Relaxed structures: ZrCl4

In ZrCl4, every Cl atom was replaced by Br or I. Each began in the structure of ZrCl4, and the atoms and the lattice relaxed within its symmetry.

ZrI4 (P2/c), relaxed in PBE+D3(BJ) (VASP):
{"group": "P2/c", "cell": {"a": 7.167, "b": 8.348, "c": 7.013, "beta": 108.45}, "sites": [["I", "4g", 0.2392, 0.1151, 0.9927], ["I", "4g", 0.2571, 0.3694, 0.4889], ["Zr", "2e", 0, 0.1579, 0.25]]}

ZrBr4 (P2/c), held on the lattice of ZrCl4, relaxed in PBE+D3(BJ) (VASP):
{"group": "P2/c", "cell": {"a": 6.326, "b": 7.406, "c": 6.209, "beta": 108.68}, "sites": [["Br", "4g", 0.2513, 0.1188, 0.991], ["Br", "4g", 0.2639, 0.3808, 0.5047], ["Zr", "2e", 0, 0.1677, 0.25]]}
